Relaxed structures: ZnS

One point defect at a time was put into ZnS: S vacancy (site 1 of 3); Zn vacancy (site 1 of 3); O interstitial. The perfect cell has 24 atoms. Its lattice was held, and the atoms relaxed.

A neutral S vacancy (site 1 of 3) in ZnS (R3m), 24-atom cell, relaxed in PBE (VASP):
23
Lattice="7.6988 0 0 3.8494 -6.6674 0 -3.8494 2.2225 -9.4543" pbc="T T T"
Zn 7.888 -4.558 -8.954
S 3.799 -4.435 -7.131
S 1.967 -1.141 -7.132
S 5.737 -1.081 -7.13
Zn -2.404 1.384 -6.741
Zn 3.904 -2.259 -6.242
Zn -0.024 -1.922 -6.236
Zn 1.641 0.971 -6.233
S 9.594 -5.545 -4.118
S 5.77 -5.568 -3.945
S 3.89 -2.252 -3.884
S 7.702 -2.223 -3.946
Zn 7.752 -4.482 -3.183
Zn 3.784 -4.512 -3.12
Zn 1.953 -1.134 -3.127
Zn 5.795 -1.03 -3.12
S 7.729 -4.468 -0.834
S 1.998 -1.159 -0.783
S 3.896 -4.597 -0.729
S 5.926 -1.083 -0.729
Zn 5.774 -3.338 -0.104
Zn 1.996 -3.402 -0.046
Zn 3.94 -0.036 -0.047

A neutral Zn vacancy (site 1 of 3) in ZnS (R3m), 24-atom cell, spin-polarized, relaxed in PBE (VASP):
{"group": "R3m", "cell": {"a": 7.699, "c": 28.363}, "sites": [["S", "3a", 0, 0, 0.0831], ["S", "3a", 0, 0, 0.3059], ["S", "3a", 0, 0, 0.5272], ["S", "9b", 0.0003, 0.5001, 0.3056], ["S", "9b", 0.0004, 0.5002, 0.528], ["S", "9b", 0.1673, 0.3345, 0.4164], ["Zn", "3a", 0, 0, 0.2227], ["Zn", "3a", 0, 0, 0.4435], ["Zn", "9b", 0.0011, 0.5005, 0.2239], ["Zn", "9b", 0.169, 0.3381, 0.3325], ["Zn", "9b", 0.1696, 0.3392, 0.7773]]}

A neutral Zn vacancy (site 1 of 3) in ZnS (R3m), 24-atom cell, spin-polarized, relaxed in LDA (CP2K):
{"group": "R3m", "cell": {"a": 7.497, "c": 27.676}, "sites": [["S", "3a", 0, 0, 0.0793], ["S", "3a", 0, 0, 0.306], ["S", "3a", 0, 0, 0.5277], ["S", "9b", 0.0003, 0.5002, 0.5278], ["S", "9b", 0.1674, 0.3348, 0.4163], ["S", "9b", 0.171, 0.342, 0.6397], ["Zn", "3a", 0, 0, 0.223], ["Zn", "3a", 0, 0, 0.4439], ["Zn", "9b", 0.0002, 0.5001, 0.2245], ["Zn", "9b", 0.17, 0.3401, 0.3324], ["Zn", "9b", 0.1716, 0.3431, 0.7772]]}

A neutral O interstitial in ZnS (R3m), 24-atom cell, relaxed in PBE (VASP):
25
Lattice="7.6988 0 0 3.8494 -6.6674 0 -3.8494 2.2225 -9.4543" pbc="T T T"
O -1.328 -1.456 -8.148
S 7.661 -4.39 -7.165
S 1.858 -1.106 -7.165
S 3.807 -4.421 -7.14
S 5.75 -1.097 -6.701
Zn 1.906 1.122 -6.417
Zn 3.734 -2.218 -6.318
Zn -1.986 1.209 -6.318
Zn 0.074 -2.265 -6.18
S 5.792 -5.566 -4.08
S 9.596 -5.546 -3.967
S 3.827 -2.204 -3.967
S 7.721 -2.235 -3.855
Zn 3.881 -4.463 -3.332
Zn 7.661 -4.476 -3.182
Zn 1.933 -1.063 -3.182
Zn 5.764 -1.105 -3.18
S 3.892 -4.47 -1.035
S 7.619 -4.449 -0.854
S 1.889 -1.04 -0.854
S 5.739 -1.091 -0.822
Zn 1.909 -3.325 -0.483
Zn 3.799 -6.595 -0.078
Zn 5.686 -3.326 -0.078
Zn 7.673 -6.653 -0.041

A neutral O interstitial in ZnS (R3m), 24-atom cell, relaxed in LDA (CP2K):
25
Lattice="7.4971 0 0 3.7486 -6.4927 0 -3.7486 2.1642 -9.2253" pbc="T T T"
O -1.262 -1.436 -7.966
S 3.709 -4.306 -6.962
S 7.454 -4.263 -6.996
S 1.796 -1.077 -6.996
S 5.596 -1.067 -6.539
Zn 1.861 1.09 -6.265
Zn 3.63 -2.154 -6.172
Zn -1.942 1.18 -6.172
Zn 0.064 -2.201 -6.013
S 5.651 -5.427 -3.987
S 9.343 -5.402 -3.877
S 3.727 -2.144 -3.877
S 7.522 -2.179 -3.746
Zn 3.786 -4.35 -3.273
Zn 7.462 -4.363 -3.09
Zn 5.613 -1.076 -3.101
Zn 1.887 -1.034 -3.09
S 3.793 -4.354 -1.03
S 7.414 -4.332 -0.819
S 5.586 -1.061 -0.804
S 1.836 -1.009 -0.819
Zn 1.865 -3.241 -0.482
Zn 3.693 -6.416 -0.074
Zn 5.529 -3.237 -0.074
Zn 7.472 -6.478 -0.03
